Orthorhombic Pb3HfNb2O9 from first principles

This crystal was built from Pb3HfTi2O9 (Cmmm; itself made from PbTiO3 by substitution) by replacing Ti by Nb.

How was it computed?
LDA: plane-wave DFT (VASP), gave the structure
MACE-MPA-0: machine-learned potential, relaxed for itself

Computing times, on virtual CPUs of a shared server
Method | k-points | One run
LDA (VASP) | 6×6×8 | 3.2 min on 8 CPUs
MACE-MPA-0 | n/a | under 1 s on 1 CPU
One run is the wall time to compute the 15-atom cell from scratch, at fixed geometry with those k-points, plus any analysis of its bands, orbitals and charges, which differs between methods.

The density of states is a broadened average over interpolated bands, and can be 20% or more from the value at the Fermi level itself.

What does the calculation predict?
Method | Formation energy (eV/atom) | Volume per atom (Å³) | Density of states within 0.4 eV of E_F (states/eV per atom)
LDA | −2.539 | 13.12 | 0.30
MACE-MPA-0 | −2.273 | 14.09 | n/a

It has no band gap in LDA, and the states at the Fermi level are mainly Nb d.

What is known of its stability?
At 0 K, MACE-MPA-0 finds it unstable, with imaginary vibration at the zone centre (down to 60i cm⁻¹).

Where are the atoms?
The crystal is orthorhombic (Cmmm). Its primitive cell in fractional coordinates:
a, b, c = 8.997, 8.997, 4.032 Å; α, β, γ = 90°, 90°, 142.91°
O 0.3372 0.1662 0.5
O 0 0 0
O 0.8338 0.6628 0.5
O 0.6628 0.8338 0.5
O 0.3324 0.6676 0
O 0.1662 0.3372 0.5
O 0 0.5 0.5
O 0.6676 0.3324 0
O 0.5 0 0.5
Nb 0.3306 0.6694 0.5
Nb 0.6694 0.3306 0.5
Hf 0 0 0.5
Pb 0.1634 0.8366 0
Pb 0.5 0.5 0
Pb 0.8366 0.1634 0